Crystal record: HfTiV2O8 (P2)

The starting structure is that of TiO2 (I4_1/amd), with 1/2 of the Ti replaced by V and 1/4 of the Ti replaced by Hf in one ordered arrangement.

How was it computed?
The geometry is from PBE (VASP, 520 eV cutoff) under symmetry constraints. Values from the machine-learned potential MACE-MPA-0 follow a separate relaxation.

Computing times, on virtual CPUs of a shared server
Method | k-points | One run
PBE (VASP) | 7×6×7 | 3.6 min on 8 CPUs
MACE-MPA-0 | n/a | under 1 s on 1 CPU
One run is the wall time to compute the 12-atom cell from scratch, at fixed geometry with those k-points, plus any analysis of its bands, orbitals and charges, which differs between methods.

A machine-learned potential finds that this structure, once disturbed, distorts and gains at least 15 meV per atom. The density of states is a broadened average over interpolated bands, and can be 20% or more from the value at the Fermi level itself. PBE often misses the gap of magnetic compounds like this one. Bulk HfTiV2O8 was computed with parallel spins. At its relaxed geometry under PBE, one antiparallel start ends about 130 meV per magnetic atom higher, and no other order was tried. The k-mesh alone can make changes of about 3% in the density of states, so its trend here is hardly resolved.

Where are the atoms?
The crystal is monoclinic (P2). Its primitive cell in POSCAR format:
HfTiV2O8
1.0
-5.4303 0 -0.0004
0 -5.4419 0
2.7209 0 4.8621
O Ti V Hf
8 1 2 1
Direct
0.2135 0.2528 0.9304
0.2065 0.9854 0.4007
0.7865 0.2528 0.0696
0.7935 0.9854 0.5993
0.7045 0.757 0.9085
0.6962 0.5083 0.409
0.2955 0.757 0.0915
0.3038 0.5083 0.591
0.5 0.5001 0
0 0.9945 0
0.5 0.7494 0.5
0 0.249 0.5

What is known of its stability?
At 0 K, MACE-MPA-0 finds it unstable, with imaginary vibration at the zone centre (down to 224i cm⁻¹).

What does the calculation predict?
Formation energy (eV/atom): PBE gives −2.785
Spin moment per atom (μB): PBE gives 0.17
Volume per atom (Å³): PBE gives 11.97, MACE-MPA-0 gives 12.33
Density of states within 0.4 eV of E_F (states/eV per atom): PBE gives 0.39

It has no band gap in PBE, and the states at the Fermi level are mainly V d.